Relaxed structures: TiNbN2

In TiNbN2, every Ti atom was replaced by Mo, Ru or Ta. Each began in the structure of TiNbN2, and the atoms and the lattice relaxed within its symmetry.

RuNbN2 (I41/amd), held on the lattice of TiNbN2, relaxed in PBEsol (VASP):
{"group": "I4_1/amd", "origin": 2, "cell": {"a": 4.3, "c": 8.594}, "sites": [["N", "8e", 0, 0.25, 0.1213], ["Nb", "4b", 0, 0.25, 0.375], ["Ru", "4a", 0, 0.25, 0.875]]}
